Relaxed structures: TaW2Mo2

In TaW2Mo2, every Mo atom was replaced by Ti, Nb or Ru. Each began in the structure of TaW2Mo2, and the atoms and the lattice relaxed within its symmetry.

TaW2Mo2 (I4/mmm), relaxed in r2SCAN (our DFT code):
{"group": "I4/mmm", "cell": {"a": 3.18, "c": 15.993}, "sites": [["Mo", "4e", 0, 0, 0.1999], ["Ta", "2a", 0, 0, 0], ["W", "4e", 0, 0, 0.3963]]}

TaW2Mo2 (I4/mmm), relaxed in PBEsol (our DFT code):
{"group": "I4/mmm", "cell": {"a": 3.162, "c": 15.895}, "sites": [["Mo", "4e", 0, 0, 0.2001], ["Ta", "2a", 0, 0, 0], ["W", "4e", 0, 0, 0.3964]]}

TaW2Mo2 (I4/mmm), relaxed in BEEF-vdW (VASP):
{"group": "I4/mmm", "cell": {"a": 3.198, "c": 16.084}, "sites": [["Mo", "4e", 0, 0, 0.2001], ["Ta", "2a", 0, 0, 0], ["W", "4e", 0, 0, 0.3964]]}

TaW2Mo2 (I4/mmm), relaxed in r2SCAN+SOC (our DFT code):
{"group": "I4/mmm", "cell": {"a": 3.18, "c": 15.994}, "sites": [["Mo", "4e", 0, 0, 0.2], ["Ta", "2a", 0, 0, 0], ["W", "4e", 0, 0, 0.3963]]}

TaW2Ti2 (I4/mmm), relaxed in PBEsol (our DFT code) (doubtful: two programs disagree under PBEsol):
{"group": "I4/mmm", "cell": {"a": 3.198, "c": 15.887}, "sites": [["Ta", "2a", 0, 0, 0], ["Ti", "4e", 0, 0, 0.1936], ["W", "4e", 0, 0, 0.3978]]}

TaW2Ti2 (I4/mmm), relaxed in BEEF-vdW (VASP):
{"group": "I4/mmm", "cell": {"a": 3.236, "c": 16.081}, "sites": [["Ta", "2a", 0, 0, 0], ["Ti", "4e", 0, 0, 0.194], ["W", "4e", 0, 0, 0.3976]]}

TaW2Ti2 (I4/mmm), relaxed in r2SCAN+SOC (our DFT code):
{"group": "I4/mmm", "cell": {"a": 3.221, "c": 16.046}, "sites": [["Ta", "2a", 0, 0, 0], ["Ti", "4e", 0, 0, 0.1927], ["W", "4e", 0, 0, 0.3984]]}

TaW2Nb2 (I4/mmm), relaxed in r2SCAN (our DFT code):
{"group": "I4/mmm", "cell": {"a": 3.237, "c": 16.247}, "sites": [["Nb", "4e", 0, 0, 0.1967], ["Ta", "2a", 0, 0, 0], ["W", "4e", 0, 0, 0.4]]}

TaW2Nb2 (I4/mmm), relaxed in PBEsol (our DFT code):
{"group": "I4/mmm", "cell": {"a": 3.216, "c": 16.12}, "sites": [["Nb", "4e", 0, 0, 0.1972], ["Ta", "2a", 0, 0, 0], ["W", "4e", 0, 0, 0.3998]]}

TaW2Nb2 (I4/mmm), relaxed in BEEF-vdW (VASP):
{"group": "I4/mmm", "cell": {"a": 3.253, "c": 16.324}, "sites": [["Nb", "4e", 0, 0, 0.1971], ["Ta", "2a", 0, 0, 0], ["W", "4e", 0, 0, 0.3998]]}

TaW2Nb2 (I4/mmm), relaxed in r2SCAN+SOC (our DFT code):
{"group": "I4/mmm", "cell": {"a": 3.237, "c": 16.245}, "sites": [["Nb", "4e", 0, 0, 0.1968], ["Ta", "2a", 0, 0, 0], ["W", "4e", 0, 0, 0.4001]]}

TaW2Ru2 (I4/mmm), unstable to distortion according to a learned potential, relaxed in PBEsol (our DFT code):
{"group": "I4/mmm", "cell": {"a": 3.12, "c": 15.84}, "sites": [["Ru", "4e", 0, 0, 0.1916], ["Ta", "2a", 0, 0, 0], ["W", "4e", 0, 0, 0.3945]]}

TaW2Ru2 (I4/mmm), unstable to distortion according to a learned potential, relaxed in BEEF-vdW (VASP):
{"group": "I4/mmm", "cell": {"a": 3.148, "c": 16.175}, "sites": [["Ru", "4e", 0, 0, 0.1911], ["Ta", "2a", 0, 0, 0], ["W", "4e", 0, 0, 0.3951]]}

TaW2Ru2 (I4/mmm), unstable to distortion according to a learned potential, relaxed in r2SCAN+SOC (our DFT code):
{"group": "I4/mmm", "cell": {"a": 3.119, "c": 16.119}, "sites": [["Ru", "4e", 0, 0, 0.1908], ["Ta", "2a", 0, 0, 0], ["W", "4e", 0, 0, 0.3946]]}

TaW2Ti2 (I4/mmm), held on the lattice of TaW2Mo2, relaxed in r2SCAN (our DFT code):
{"group": "I4/mmm", "cell": {"a": 3.18, "c": 15.993}, "sites": [["Ta", "2a", 0, 0, 0], ["Ti", "4e", 0, 0, 0.1936], ["W", "4e", 0, 0, 0.3979]]}

TaW2Ti2 (I4/mmm), held on the lattice of TaW2Mo2, relaxed in PBEsol (our DFT code):
{"group": "I4/mmm", "cell": {"a": 3.162, "c": 15.895}, "sites": [["Ta", "2a", 0, 0, 0], ["Ti", "4e", 0, 0, 0.1944], ["W", "4e", 0, 0, 0.3975]]}

TaW2Ti2 (I4/mmm), held on the lattice of TaW2Mo2, relaxed in BEEF-vdW (VASP):
{"group": "I4/mmm", "cell": {"a": 3.198, "c": 16.084}, "sites": [["Ta", "2a", 0, 0, 0], ["Ti", "4e", 0, 0, 0.1948], ["W", "4e", 0, 0, 0.3974]]}

TaW2Ti2 (I4/mmm), held on the lattice of TaW2Mo2, relaxed in r2SCAN+SOC (our DFT code):
{"group": "I4/mmm", "cell": {"a": 3.18, "c": 15.993}, "sites": [["Ta", "2a", 0, 0, 0], ["Ti", "4e", 0, 0, 0.1938], ["W", "4e", 0, 0, 0.398]]}
